Relaxed structures from a DFT study of Mo on Sc's site in Sc2O3 (Ia-3)

They can include metastable forms and reference structures, such as a clean host or a free molecule. Learned potentials proposed many of the starting structures, and made any amorphous part.

A periodic cell (MoO48Sc31, atomic moments summing to 2.8 μB), relaxed in r2SCAN:
80
Lattice="0 0 -9.8336 0 9.8336 0 9.8336 0 0" pbc="T T T"
O 3.507 1.303 -8.953
O 6.307 3.629 -8.898
O 1.393 6.206 -8.898
O 8.449 8.547 -8.896
O 8.894 1.392 -8.547
O 0.928 3.535 -8.548
O 5.849 6.316 -8.543
O 3.997 8.447 -8.543
O 1.302 8.882 -8.463
O 6.202 0.941 -8.446
O 3.623 3.976 -8.445
O 8.541 5.861 -8.441
Sc 4.915 2.46 -7.737
Sc 0.009 7.376 -7.726
Mo 2.836 0.002 -7.379
Sc 7.727 -0.001 -7.377
Sc 2.106 4.917 -7.378
Sc 7.022 4.918 -7.378
Sc 0.008 2.457 -7.029
Sc 4.912 7.373 -7.017
O 1.302 0.95 -6.291
O 8.541 3.975 -6.313
O 3.623 5.857 -6.311
O 6.201 8.891 -6.309
O 3.996 1.386 -6.213
O 5.849 3.52 -6.212
O 0.927 6.299 -6.207
O 8.893 8.44 -6.207
O 8.45 1.286 -5.859
O 1.392 3.627 -5.857
O 6.308 6.205 -5.855
O 3.506 8.533 -5.803
Sc 2.457 2.108 -4.912
Sc 7.373 2.805 -4.923
Sc 4.915 4.915 -4.922
Sc 9.827 4.912 -4.916
Sc 2.444 7.014 -4.916
Sc 7.379 7.723 -4.917
Sc 0.005 9.826 -4.916
Sc 4.92 9.829 -4.913
O 6.312 1.287 -3.98
O 3.525 3.629 -3.981
O 8.436 6.204 -3.979
O 1.385 8.54 -3.969
O 0.938 1.395 -3.632
O 8.886 3.52 -3.634
O 3.977 6.303 -3.628
O 5.858 8.439 -3.629
O 3.628 0.942 -3.525
O 6.204 3.979 -3.529
O 1.281 5.85 -3.521
O 8.544 8.894 -3.526
Sc 4.918 2.46 -2.812
Sc 9.829 7.373 -2.808
Sc 2.104 0.002 -2.461
Sc 7.027 0.001 -2.46
Sc 2.803 4.915 -2.461
Sc 7.722 4.917 -2.46
Sc 9.829 2.462 -2.114
Sc 4.917 7.374 -2.111
O 8.544 0.941 -1.395
O 1.28 3.984 -1.401
O 6.203 5.855 -1.392
O 3.627 8.893 -1.396
O 5.858 1.397 -1.292
O 3.978 3.53 -1.293
O 8.888 6.313 -1.288
O 0.939 8.44 -1.29
O 1.382 1.293 -0.951
O 8.436 3.63 -0.943
O 3.524 6.205 -0.942
O 6.311 8.546 -0.941
Sc 0.004 0.007 -0.004
Sc 4.92 0.007 -0.009
Sc 7.379 2.11 -0.002
Sc 2.442 2.82 -0.008
Sc 4.914 4.92 0
Sc 9.827 4.921 -0.004
Sc 7.375 7.028 0
Sc 2.457 7.726 -0.009

A periodic cell (MoO48Sc31, charge +2, atomic moments summing to 0.9 μB), relaxed in r2SCAN:
80
Lattice="0 0 -9.8336 0 9.8336 0 9.8336 0 0" pbc="T T T"
O 6.311 3.634 -8.888
O 1.389 6.232 -8.885
O 8.482 8.548 -8.896
O 3.359 1.187 -8.748
O 0.924 3.546 -8.551
O 5.843 6.32 -8.552
O 8.888 1.394 -8.548
O 3.978 8.477 -8.529
O 6.177 0.945 -8.443
O 3.624 3.93 -8.438
O 8.539 5.866 -8.433
O 1.384 8.946 -8.389
Sc 4.948 2.486 -7.7
Sc 9.817 7.349 -7.715
Mo 2.8 -0.001 -7.378
Sc 2.111 4.918 -7.376
Sc 7.027 4.919 -7.377
Sc 7.727 9.832 -7.377
Sc 4.948 7.349 -7.056
Sc 9.816 2.485 -7.04
O 1.385 0.887 -6.367
O 8.54 3.97 -6.323
O 3.624 5.906 -6.314
O 6.177 8.888 -6.311
O 3.979 1.354 -6.228
O 5.843 3.516 -6.204
O 0.924 6.29 -6.202
O 8.888 8.438 -6.207
O 3.358 8.645 -6.009
O 8.48 1.286 -5.86
O 1.389 3.602 -5.868
O 6.31 6.201 -5.865
Sc 4.97 0.034 -4.896
Sc 2.471 2.124 -4.892
Sc 7.386 2.81 -4.917
Sc 4.919 4.929 -4.912
Sc 9.822 4.904 -4.916
Sc 2.407 6.99 -4.897
Sc 7.376 7.714 -4.919
Sc 9.814 9.809 -4.896
O 6.317 1.284 -3.991
O 3.526 3.631 -3.983
O 8.443 6.205 -3.979
O 1.408 8.539 -3.981
O 0.948 1.39 -3.652
O 8.893 3.517 -3.634
O 3.966 6.323 -3.638
O 5.85 8.449 -3.633
O 3.642 0.935 -3.538
O 6.204 3.976 -3.531
O 1.287 5.846 -3.53
O 8.554 8.897 -3.526
Sc 4.919 2.469 -2.805
Sc 9.83 7.367 -2.798
Sc 2.12 0.001 -2.461
Sc 7.034 0 -2.46
Sc 2.814 4.916 -2.46
Sc 7.72 4.916 -2.462
Sc 9.829 2.466 -2.123
Sc 4.92 7.365 -2.117
O 8.553 0.939 -1.394
O 1.288 3.985 -1.391
O 6.204 5.855 -1.391
O 3.643 8.901 -1.383
O 5.849 1.387 -1.288
O 3.966 3.509 -1.283
O 8.891 6.315 -1.288
O 0.948 8.445 -1.27
O 1.408 1.296 -0.94
O 8.442 3.629 -0.943
O 3.526 6.203 -0.94
O 6.317 8.55 -0.93
Sc 9.815 0.024 -0.027
Sc 7.375 2.121 -0.001
Sc 2.408 2.845 -0.022
Sc 4.918 4.905 -0.009
Sc 9.823 4.93 -0.006
Sc 7.386 7.024 -0.006
Sc 2.47 7.71 -0.032
Sc 4.97 9.8 -0.025

A periodic cell (MoO96Sc63, charge +3), relaxed in r2SCAN:
160
Lattice="-9.8336 -9.8336 0 -9.8336 0 -9.8336 0 -9.8336 -9.8336" pbc="T T T"
O -11.124 -11.046 -18.911
O -13.809 -13.35 -18.39
O -16.044 -15.682 -18.27
Sc -12.646 -14.743 -17.202
Sc -11.961 -9.838 -17.153
Sc -14.763 -12.298 -16.861
Sc -9.782 -7.341 -16.819
O -13.456 -10.765 -16.153
O -16.044 -13.808 -16.141
O -10.782 -11.227 -16.103
O -8.535 -8.906 -16.148
O -15.682 -18.27 -16.043
O -13.809 -16.142 -16.044
O -11.231 -8.543 -15.752
O -18.271 -16.044 -15.682
O -13.366 -13.459 -15.694
Sc -12.299 -16.861 -14.762
Sc -14.752 -14.751 -14.752
Sc -17.203 -12.645 -14.743
Sc -12.301 -11.956 -14.746
Sc -9.824 -9.841 -14.744
Sc -7.365 -7.729 -14.728
O -13.35 -18.39 -13.809
O -16.142 -16.044 -13.808
O -11.235 -13.47 -13.814
O -8.448 -11.125 -13.818
O -13.354 -8.546 -13.821
O -10.765 -16.153 -13.456
O -15.694 -13.366 -13.459
O -13.815 -11.235 -13.47
O -8.901 -8.447 -13.471
O -10.774 -6.314 -13.469
O -13.459 -15.694 -13.367
O -8.546 -13.822 -13.354
O -11.123 -10.777 -13.383
O -6.199 -8.893 -13.353
O -18.39 -13.809 -13.349
Sc -14.743 -17.203 -12.645
Sc -9.833 -12.298 -12.641
Sc -16.861 -14.762 -12.299
Sc -11.956 -14.746 -12.3
Sc -2.848 -9.886 -12.327
Sc -12.64 -9.834 -12.298
Sc -7.725 -9.836 -12.287
Sc -11.939 -4.939 -12.302
Sc -9.838 -17.153 -11.961
Sc -14.746 -12.301 -11.956
Sc -4.939 -12.302 -11.939
Sc -9.832 -7.38 -11.943
O -8.542 -15.752 -11.231
O -13.47 -13.815 -11.234
O -16.103 -10.782 -11.227
O -6.197 -10.766 -11.221
O -11.125 -8.894 -11.231
O -8.542 -5.851 -11.22
O -11.046 -18.912 -11.124
O -10.777 -13.383 -11.123
O -8.895 -11.231 -11.125
O -13.817 -8.448 -11.125
O -3.916 -8.437 -11.125
O -5.846 -6.314 -11.121
O -10.762 -3.519 -11.132
O -18.911 -11.124 -11.047
O -11.227 -16.103 -10.782
O -16.153 -13.455 -10.765
O -6.314 -13.469 -10.774
O -13.383 -11.124 -10.777
O -3.52 -11.133 -10.762
O -8.436 -8.543 -10.773
O -11.22 -6.197 -10.767
Sc -12.326 -2.848 -9.885
Sc -7.341 -16.819 -9.783
Sc -9.841 -14.744 -9.823
Sc -12.298 -12.64 -9.833
Sc -17.154 -11.96 -9.838
Sc -7.38 -11.942 -9.832
Sc -14.745 -9.824 -9.841
Sc -9.834 -9.834 -9.834
Sc -4.923 -9.844 -9.826
Sc -12.287 -7.725 -9.836
Sc -2.514 -7.708 -9.83
Sc -7.37 -7.027 -9.835
Sc -9.826 -4.923 -9.844
Sc -4.918 -4.917 -9.834
O -8.447 -13.471 -8.901
O -11.231 -11.124 -8.894
O -16.148 -8.535 -8.905
O -6.285 -8.544 -8.891
O -13.353 -6.199 -8.893
O -3.515 -6.212 -8.903
O -8.441 -3.565 -8.885
O -0.755 -8.544 -8.621
O -8.906 -16.148 -8.535
O -13.822 -13.354 -8.546
O -15.752 -11.231 -8.543
O -5.85 -11.219 -8.543
O -10.773 -8.436 -8.543
O -8.891 -6.285 -8.544
O -8.621 -0.757 -8.544
O -11.125 -13.817 -8.448
O -8.543 -10.774 -8.437
O -13.471 -8.901 -8.447
O -3.565 -8.886 -8.44
O -6.198 -5.853 -8.433
O -11.125 -3.916 -8.437
Sc -9.836 -12.287 -7.725
Sc -14.729 -7.365 -7.729
Sc -4.922 -7.367 -7.712
Sc -9.83 -2.514 -7.707
Sc -7.729 -14.728 -7.365
Sc -11.943 -9.832 -7.38
Sc -7.027 -9.834 -7.369
Sc -7.712 -4.922 -7.367
Sc -2.807 -4.905 -7.369
Sc -16.819 -9.782 -7.341
Sc -9.834 -7.37 -7.027
Sc -4.925 -2.465 -7.022
O -13.469 -10.775 -6.314
O -8.544 -8.891 -6.284
O -1.278 -5.858 -6.318
O -11.121 -5.846 -6.314
O -6.209 -3.973 -6.301
O -8.894 -13.353 -6.198
O -10.766 -11.22 -6.197
O -5.853 -8.433 -6.197
O -3.974 -6.302 -6.209
O -8.903 -3.515 -6.212
O -8.433 -6.198 -5.853
O -3.526 -3.624 -5.859
O -6.318 -1.278 -5.859
O -6.314 -11.121 -5.846
O -11.22 -8.543 -5.85
Sc -12.302 -11.939 -4.939
Sc -9.844 -9.826 -4.923
Sc -4.917 -9.834 -4.917
Sc -7.367 -7.712 -4.921
Sc -2.465 -7.023 -4.925
Sc -9.834 -4.917 -4.917
Sc -4.916 -4.916 -4.916
Sc 0 -4.917 -4.917
Sc -7.369 -2.807 -4.906
Sc -4.917 0 -4.917
O -6.301 -6.209 -3.974
O -1.397 -3.624 -3.985
O -8.437 -11.125 -3.916
O -8.885 -8.441 -3.564
O -5.859 -3.526 -3.624
O -3.985 -1.397 -3.624
O -11.132 -10.762 -3.519
O -6.212 -8.903 -3.515
O -3.623 -5.86 -3.526
Sc -9.886 -12.326 -2.848
Sc -4.905 -7.369 -2.806
Sc -7.707 -9.83 -2.515
Sc -7.022 -4.924 -2.465
O -3.624 -3.985 -1.397
O -5.858 -6.318 -1.278
O -8.543 -8.621 -0.755
Sc -4.917 -4.917 0
Mo 0 0 0

A periodic cell (MoO96Sc63, charge +1, atomic moments summing to 1.9 μB), relaxed in r2SCAN:
160
Lattice="-9.8336 -9.8336 0 -9.8336 0 -9.8336 0 -9.8336 -9.8336" pbc="T T T"
O -11.188 -11.063 -18.798
O -13.807 -13.35 -18.387
O -16.043 -15.691 -18.276
Sc -12.643 -14.742 -17.208
Sc -11.944 -9.819 -17.187
Sc -14.754 -12.29 -16.861
Sc -9.822 -7.369 -16.854
O -13.457 -10.767 -16.15
O -8.543 -8.902 -16.151
O -16.041 -13.81 -16.148
O -10.771 -11.225 -16.073
O -15.688 -18.275 -16.047
O -13.808 -16.144 -16.044
O -18.276 -16.045 -15.69
O -13.361 -13.459 -15.692
O -11.226 -8.543 -15.7
Sc -12.293 -16.86 -14.755
Sc -14.752 -14.753 -14.756
Sc -12.292 -11.944 -14.757
Sc -9.831 -9.837 -14.751
Sc -17.206 -12.647 -14.749
Sc -7.372 -7.727 -14.746
O -13.349 -18.387 -13.807
O -16.142 -16.044 -13.811
O -11.231 -13.466 -13.815
O -8.443 -11.124 -13.813
O -13.357 -8.544 -13.816
O -10.766 -16.155 -13.455
O -15.688 -13.362 -13.464
O -13.81 -11.232 -13.469
O -8.896 -8.444 -13.467
O -10.773 -6.31 -13.463
O -13.459 -15.691 -13.364
O -18.383 -13.809 -13.353
O -8.545 -13.818 -13.355
O -11.122 -10.774 -13.37
O -6.201 -8.894 -13.356
Sc -14.743 -17.209 -12.643
Sc -9.834 -12.294 -12.645
Sc -16.858 -14.756 -12.296
Sc -11.945 -14.751 -12.295
Sc -2.82 -9.857 -12.298
Sc -12.642 -9.834 -12.297
Sc -7.726 -9.834 -12.291
Sc -11.939 -4.921 -12.295
Sc -14.742 -12.297 -11.95
Sc -9.846 -17.197 -11.937
Sc -4.927 -12.295 -11.937
Sc -9.832 -7.375 -11.942
O -11.096 -18.791 -11.158
O -8.547 -15.733 -11.23
O -13.462 -13.816 -11.23
O -16.045 -10.776 -11.238
O -6.203 -10.77 -11.223
O -11.122 -8.894 -11.23
O -8.544 -5.851 -11.223
O -10.77 -13.368 -11.124
O -18.74 -11.214 -11.109
O -8.896 -11.229 -11.124
O -13.81 -8.444 -11.123
O -3.952 -8.442 -11.121
O -5.851 -6.314 -11.123
O -10.771 -3.519 -11.122
O -11.233 -16.064 -10.777
O -16.144 -13.461 -10.774
O -6.314 -13.467 -10.772
O -13.357 -11.126 -10.776
O -3.524 -11.123 -10.764
O -8.439 -8.543 -10.773
O -11.221 -6.199 -10.768
Sc -17.184 -11.948 -9.853
Sc -12.301 -2.815 -9.856
Sc -7.367 -16.852 -9.811
Sc -9.839 -14.755 -9.832
Sc -12.292 -12.646 -9.833
Sc -7.379 -11.942 -9.831
Sc -14.745 -9.836 -9.84
Sc -9.834 -9.834 -9.834
Sc -4.923 -9.831 -9.827
Sc -12.289 -7.725 -9.836
Sc -2.483 -7.719 -9.815
Sc -7.376 -7.021 -9.834
Sc -9.829 -4.913 -9.835
Sc -4.917 -4.917 -9.834
O -8.446 -13.468 -8.899
O -11.229 -11.124 -8.894
O -16.144 -8.544 -8.903
O -6.31 -8.541 -8.89
O -13.353 -6.2 -8.895
O -3.523 -6.206 -8.893
O -8.434 -3.603 -8.89
O -0.928 -8.453 -8.558
O -8.897 -16.148 -8.545
O -13.817 -13.354 -8.544
O -15.716 -11.225 -8.546
O -5.857 -11.223 -8.544
O -10.772 -8.438 -8.544
O -8.898 -6.299 -8.543
O -8.571 -0.876 -8.509
O -11.123 -13.816 -8.444
O -8.545 -10.773 -8.438
O -13.464 -8.897 -8.445
O -3.623 -8.891 -8.43
O -6.206 -5.851 -8.437
O -11.12 -3.934 -8.437
Sc -9.836 -12.292 -7.725
Sc -14.741 -7.372 -7.73
Sc -4.925 -7.37 -7.717
Sc -9.821 -2.47 -7.73
Sc -7.729 -14.746 -7.372
Sc -16.847 -9.81 -7.369
Sc -11.942 -9.833 -7.377
Sc -7.026 -9.833 -7.37
Sc -7.722 -4.916 -7.372
Sc -2.809 -4.912 -7.371
Sc -9.833 -7.373 -7.022
Sc -4.924 -2.458 -7.024
O -13.466 -10.773 -6.311
O -8.546 -8.893 -6.298
O -1.284 -5.858 -6.314
O -11.122 -5.849 -6.312
O -6.209 -3.976 -6.303
O -8.894 -13.357 -6.204
O -10.771 -11.223 -6.2
O -5.858 -8.435 -6.198
O -3.98 -6.305 -6.203
O -8.901 -3.513 -6.213
O -6.31 -11.123 -5.851
O -11.225 -8.543 -5.854
O -8.437 -6.201 -5.852
O -3.525 -3.624 -5.856
O -6.319 -1.28 -5.861
Sc -12.295 -11.94 -4.921
Sc -9.837 -9.83 -4.917
Sc -4.917 -9.834 -4.917
Sc -7.376 -7.724 -4.91
Sc -2.461 -7.02 -4.918
Sc -9.834 -4.917 -4.917
Sc -4.915 -4.914 -4.912
Sc 0 -4.917 -4.917
Sc -7.374 -2.807 -4.912
Sc -4.917 0 -4.917
O -8.441 -11.124 -3.967
O -6.307 -6.208 -3.975
O -1.391 -3.622 -3.977
O -8.896 -8.442 -3.594
O -5.86 -3.523 -3.623
O -3.98 -1.392 -3.621
O -11.124 -10.765 -3.517
O -6.21 -8.9 -3.517
O -3.626 -5.858 -3.519
Sc -9.846 -12.298 -2.813
Sc -4.914 -7.377 -2.806
Sc -7.723 -9.848 -2.481
Sc -7.024 -4.925 -2.459
O -3.624 -3.976 -1.391
O -5.86 -6.317 -1.28
O -8.48 -8.604 -0.869
Sc -4.917 -4.917 0
Mo 0 0 0

A periodic cell (MoO96Sc63, charge -1, atomic moments summing to 2 μB), relaxed in r2SCAN:
160
Lattice="-9.8336 -9.8336 0 -9.8336 0 -9.8336 0 -9.8336 -9.8336" pbc="T T T"
Mo -19.566 -19.566 -19.566
O -11.216 -11.107 -18.692
O -13.813 -13.354 -18.383
O -16.048 -15.694 -18.261
Sc -12.649 -14.748 -17.213
Sc -11.951 -9.832 -17.212
Sc -14.752 -12.294 -16.859
Sc -9.78 -7.441 -16.907
O -16.04 -13.808 -16.142
O -13.467 -10.777 -16.145
O -8.538 -8.927 -16.08
O -15.694 -18.261 -16.048
O -13.809 -16.143 -16.04
O -10.781 -11.239 -16.019
O -18.261 -16.048 -15.695
O -13.359 -13.463 -15.689
O -11.216 -8.554 -15.685
Sc -12.294 -16.859 -14.752
Sc -14.753 -14.753 -14.753
Sc -17.213 -12.649 -14.748
Sc -12.296 -11.944 -14.748
Sc -9.84 -9.841 -14.741
Sc -7.378 -7.734 -14.743
O -13.353 -18.383 -13.813
O -16.142 -16.04 -13.809
O -11.227 -13.465 -13.818
O -8.44 -11.129 -13.801
O -13.355 -8.543 -13.82
O -10.776 -16.144 -13.468
O -15.688 -13.359 -13.463
O -13.818 -11.227 -13.465
O -10.77 -6.31 -13.461
O -13.463 -15.689 -13.36
O -18.383 -13.813 -13.354
O -8.543 -13.82 -13.355
O -6.204 -8.898 -13.356
O -8.899 -8.444 -13.443
O -11.126 -10.783 -13.344
Sc -14.747 -17.213 -12.649
Sc -9.833 -12.299 -12.644
Sc -16.859 -14.752 -12.294
Sc -11.944 -14.747 -12.296
Sc -12.644 -9.833 -12.299
Sc -7.726 -9.836 -12.291
Sc -2.785 -9.831 -12.277
Sc -11.944 -4.911 -12.294
Sc -9.832 -17.211 -11.952
Sc -14.747 -12.296 -11.944
Sc -4.911 -12.294 -11.944
Sc -9.835 -7.377 -11.939
O -11.107 -18.691 -11.216
O -8.554 -15.685 -11.216
O -13.465 -13.818 -11.227
O -16.019 -10.781 -11.24
O -6.205 -10.775 -11.23
O -11.121 -8.897 -11.228
O -8.546 -5.86 -11.23
O -10.783 -13.343 -11.126
O -18.692 -11.216 -11.107
O -8.897 -11.228 -11.122
O -13.8 -8.44 -11.129
O -3.988 -8.45 -11.132
O -5.852 -6.314 -11.124
O -10.769 -3.52 -11.117
O -11.239 -16.019 -10.782
O -16.144 -13.467 -10.777
O -6.309 -13.461 -10.77
O -13.343 -11.126 -10.783
O -3.52 -11.118 -10.77
O -8.44 -8.548 -10.768
O -11.23 -6.205 -10.776
Sc -7.441 -16.907 -9.781
Sc -9.842 -14.74 -9.84
Sc -12.299 -12.644 -9.832
Sc -17.211 -11.951 -9.833
Sc -7.377 -11.939 -9.836
Sc -14.741 -9.84 -9.842
Sc -9.835 -9.835 -9.835
Sc -4.92 -9.833 -9.835
Sc -12.29 -7.727 -9.836
Sc -2.474 -7.715 -9.846
Sc -7.377 -7.023 -9.838
Sc -9.835 -4.92 -9.833
Sc -4.92 -4.914 -9.831
Sc -12.277 -2.786 -9.83
O -8.444 -13.443 -8.898
O -11.228 -11.121 -8.897
O -16.08 -8.538 -8.927
O -6.322 -8.546 -8.899
O -13.356 -6.204 -8.898
O -3.535 -6.2 -8.896
O -8.44 -3.66 -8.903
O -15.685 -11.216 -8.554
O -8.927 -16.08 -8.538
O -13.82 -13.355 -8.543
O -5.859 -11.23 -8.547
O -10.768 -8.44 -8.548
O -1.054 -8.383 -8.529
O -8.899 -6.322 -8.546
O -11.129 -13.8 -8.44
O -8.548 -10.768 -8.441
O -13.443 -8.899 -8.444
O -3.66 -8.904 -8.44
O -6.211 -5.857 -8.441
O -11.132 -3.988 -8.45
O -8.529 -1.055 -8.384
Sc -9.836 -12.29 -7.727
Sc -14.743 -7.378 -7.735
Sc -4.92 -7.377 -7.73
Sc -9.846 -2.475 -7.715
Sc -7.734 -14.743 -7.378
Sc -16.907 -9.78 -7.441
Sc -11.939 -9.835 -7.377
Sc -7.023 -9.837 -7.377
Sc -7.73 -4.92 -7.377
Sc -2.803 -4.923 -7.372
Sc -9.837 -7.377 -7.023
Sc -4.933 -2.443 -7.025
O -13.461 -10.77 -6.31
O -8.546 -8.899 -6.322
O -11.124 -5.852 -6.314
O -1.281 -5.863 -6.32
O -6.207 -3.98 -6.312
O -8.898 -13.355 -6.204
O -10.776 -11.23 -6.205
O -5.857 -8.441 -6.211
O -3.981 -6.312 -6.207
O -8.896 -3.535 -6.2
O -6.314 -11.124 -5.853
O -11.23 -8.546 -5.859
O -8.441 -6.211 -5.858
O -3.525 -3.626 -5.857
O -6.32 -1.281 -5.864
Sc -12.294 -11.944 -4.912
Sc -9.833 -9.835 -4.92
Sc -4.914 -9.831 -4.92
Sc -7.377 -7.73 -4.92
Sc -2.443 -7.025 -4.932
Sc -9.831 -4.92 -4.914
Sc -4.914 -4.914 -4.914
Sc -0.003 -4.93 -4.93
Sc -7.372 -2.803 -4.923
Sc -4.93 -0.003 -4.93
O -8.45 -11.132 -3.988
O -6.313 -6.207 -3.981
O -1.389 -3.627 -3.975
O -8.903 -8.44 -3.66
O -5.857 -3.525 -3.626
O -3.975 -1.389 -3.627
O -11.117 -10.769 -3.52
O -6.2 -8.896 -3.535
O -3.626 -5.858 -3.525
Sc -9.831 -12.278 -2.786
Sc -4.923 -7.372 -2.803
Sc -7.715 -9.846 -2.475
Sc -7.025 -4.932 -2.444
O -3.627 -3.975 -1.389
O -5.863 -6.32 -1.281
O -8.383 -8.529 -1.054
Sc -4.93 -4.93 -0.003

A periodic cell (MoO96Sc63, atomic moments summing to 2.8 μB), relaxed in r2SCAN:
160
Lattice="-9.8336 -9.8336 0 -9.8336 0 -9.8336 0 -9.8336 -9.8336" pbc="T T T"
O -11.237 -11.119 -18.713
O -13.813 -13.355 -18.38
O -16.039 -15.688 -18.273
Sc -12.645 -14.751 -17.211
Sc -11.94 -9.829 -17.205
Sc -14.752 -12.291 -16.857
Sc -9.829 -7.377 -16.86
O -16.04 -13.811 -16.144
O -13.461 -10.77 -16.144
O -8.545 -8.897 -16.142
O -15.689 -18.272 -16.039
O -13.812 -16.144 -16.04
O -10.773 -11.227 -16.035
O -18.273 -16.039 -15.689
O -13.358 -13.462 -15.69
O -11.224 -8.542 -15.688
Sc -12.292 -16.856 -14.751
Sc -14.751 -14.751 -14.751
Sc -17.212 -12.644 -14.751
Sc -12.293 -11.941 -14.75
Sc -9.835 -9.835 -14.749
Sc -7.375 -7.726 -14.749
O -13.354 -18.38 -13.812
O -16.144 -16.039 -13.811
O -11.227 -13.461 -13.812
O -8.441 -11.124 -13.812
O -13.356 -8.545 -13.814
O -10.771 -16.143 -13.46
O -15.69 -13.357 -13.462
O -13.813 -11.227 -13.463
O -8.895 -8.442 -13.462
O -10.771 -6.309 -13.461
O -13.461 -15.689 -13.357
O -18.38 -13.812 -13.354
O -8.545 -13.814 -13.356
O -11.123 -10.773 -13.356
O -6.206 -8.896 -13.358
Sc -14.749 -17.211 -12.644
Sc -9.833 -12.292 -12.643
Sc -16.856 -14.75 -12.291
Sc -11.941 -14.748 -12.291
Sc -12.643 -9.834 -12.293
Sc -7.726 -9.835 -12.292
Sc -2.807 -9.839 -12.291
Sc -11.941 -4.918 -12.292
Sc -9.83 -17.205 -11.94
Sc -14.749 -12.292 -11.941
Sc -4.918 -12.292 -11.94
Sc -9.833 -7.376 -11.941
O -11.12 -18.713 -11.236
O -8.543 -15.688 -11.224
O -13.462 -13.812 -11.226
O -16.034 -10.772 -11.228
O -6.205 -10.773 -11.225
O -11.122 -8.895 -11.228
O -8.544 -5.856 -11.227
O -10.772 -13.354 -11.122
O -18.714 -11.236 -11.119
O -8.896 -11.227 -11.122
O -13.81 -8.441 -11.124
O -3.979 -8.445 -11.125
O -5.853 -6.311 -11.123
O -10.77 -3.524 -11.121
O -11.228 -16.035 -10.772
O -16.144 -13.46 -10.77
O -6.31 -13.46 -10.77
O -13.355 -11.123 -10.773
O -3.525 -11.122 -10.771
O -8.44 -8.546 -10.773
O -11.225 -6.205 -10.773
Sc -7.377 -16.86 -9.83
Sc -9.835 -14.748 -9.835
Sc -12.293 -12.642 -9.832
Sc -17.205 -11.939 -9.829
Sc -7.377 -11.941 -9.832
Sc -14.749 -9.835 -9.835
Sc -9.834 -9.834 -9.834
Sc -4.919 -9.832 -9.832
Sc -12.291 -7.726 -9.835
Sc -2.463 -7.727 -9.839
Sc -7.375 -7.024 -9.835
Sc -9.832 -4.919 -9.832
Sc -4.917 -4.917 -9.834
Sc -12.291 -2.807 -9.838
O -8.443 -13.462 -8.895
O -11.228 -11.121 -8.895
O -16.143 -8.545 -8.897
O -6.313 -8.544 -8.895
O -13.358 -6.207 -8.897
O -3.524 -6.207 -8.897
O -8.44 -3.632 -8.895
O -8.898 -16.143 -8.546
O -13.814 -13.356 -8.545
O -15.688 -11.223 -8.543
O -5.857 -11.226 -8.544
O -10.772 -8.44 -8.546
O -0.955 -8.43 -8.548
O -8.896 -6.313 -8.546
O -11.124 -13.811 -8.441
O -8.546 -10.772 -8.44
O -13.462 -8.894 -8.442
O -3.633 -8.895 -8.439
O -6.206 -5.855 -8.442
O -11.125 -3.979 -8.444
O -8.548 -0.954 -8.431
Sc -9.835 -12.291 -7.726
Sc -14.751 -7.375 -7.728
Sc -4.919 -7.375 -7.727
Sc -9.837 -2.462 -7.727
Sc -7.728 -14.75 -7.376
Sc -16.86 -9.829 -7.377
Sc -11.942 -9.832 -7.376
Sc -7.025 -9.833 -7.374
Sc -7.727 -4.919 -7.376
Sc -2.812 -4.916 -7.376
Sc -9.834 -7.375 -7.024
Sc -4.918 -2.455 -7.023
O -13.461 -10.77 -6.31
O -8.545 -8.894 -6.312
O -11.123 -5.853 -6.312
O -1.288 -5.855 -6.313
O -6.207 -3.977 -6.31
O -8.897 -13.358 -6.206
O -10.773 -11.224 -6.206
O -5.854 -8.44 -6.205
O -3.978 -6.31 -6.206
O -8.897 -3.525 -6.207
O -6.312 -11.122 -5.854
O -11.227 -8.543 -5.856
O -8.441 -6.206 -5.855
O -3.524 -3.628 -5.857
O -6.313 -1.287 -5.855
Sc -12.293 -11.941 -4.919
Sc -9.832 -9.832 -4.919
Sc -4.917 -9.834 -4.917
Sc -7.375 -7.726 -4.918
Sc -2.457 -7.023 -4.917
Sc -9.834 -4.917 -4.917
Sc -4.917 -4.917 -4.917
Sc 0 -4.917 -4.917
Sc -7.376 -2.811 -4.917
Sc -4.917 0 -4.917
O -8.444 -11.125 -3.98
O -6.31 -6.205 -3.977
O -1.395 -3.627 -3.978
O -8.895 -8.44 -3.632
O -5.856 -3.523 -3.628
O -3.979 -1.395 -3.629
O -11.122 -10.771 -3.526
O -6.207 -8.897 -3.524
O -3.628 -5.856 -3.524
Sc -9.838 -12.29 -2.807
Sc -4.915 -7.377 -2.811
Sc -7.727 -9.839 -2.462
Sc -7.023 -4.916 -2.456
O -3.628 -3.978 -1.395
O -5.855 -6.312 -1.288
O -8.431 -8.547 -0.955
Sc -4.917 -4.917 0
Mo 0 0 0
